Crystal record: C12H12Cl4AuN2 (P-1)

This crystal was derived from C12H12Cl4CuN2 (P-1) by replacing Cu by Au.

The geometry is from r2SCAN+D3(BJ) (our DFT code, 500 eV cutoff) under symmetry constraints.

Computing times, on virtual CPUs of a shared AMD EPYC server
Method | k-points | One run
r2SCAN+D3(BJ) (our DFT code) | 5×5×4 | 2.6 min on 1 CPU
r2SCAN+D3(BJ) (VASP) | 5×5×4 | not given
r2SCAN (our DFT code) | 5×5×4 | 89 s on 1 CPU
HSE06+D3(BJ) (our DFT code) | 5×5×4 | 99 s on 6 CPUs
One run is the wall time to compute the 31-atom cell from scratch, at fixed geometry with those k-points, plus any analysis of its bands, orbitals and charges, which differs between methods.

The formation energy's elemental references include diamond-cubic C. The density of states is a broadened average over interpolated bands, and can be 20% or more from the value at the Fermi level itself. A review of the runs doubts the band gap, density of states and formation energy, as a missing or small moment may come from starting with too little spin, or none.

The crystal is triclinic, P-1 (No. 2), with a = 6.772 Å, b = 7.307 Å, c = 8.312 Å, α = 69.2°, β = 71.8°, γ = 73.9°. Its sites are H 2i (0.655, 0.145, 0.287), 2i (0.380, 0.772, 0.000), 2i (0.237, 0.029, 0.162), 2i (0.039, 0.437, 0.692), 2i (0.188, 0.162, 0.553), 2i (0.063, 0.354, 0.170); C 2i (0.694, 0.077, 0.060), 2i (0.226, 0.067, 0.026), 2i (0.129, 0.258, 0.939), 2i (0.116, 0.295, 0.765), 2i (0.196, 0.145, 0.685), 2i (0.047, 0.405, 0.034); N 2i (0.712, 0.034, 0.226); Cl 2i (0.777, 0.198, 0.512), 2i (0.413, 0.449, 0.260); Au 1h (1/2, 1/2, 1/2).

Property | r2SCAN+D3(BJ)
Formation energy (eV/atom) | −0.207
Volume per atom (Å³) | 11.58
Density of states within 0.4 eV of E_F (states/eV per atom) | 0.12

It has no band gap in r2SCAN+D3(BJ), and the states at the Fermi level are mainly Cl p and Au d. It has none in HSE06+D3(BJ) either.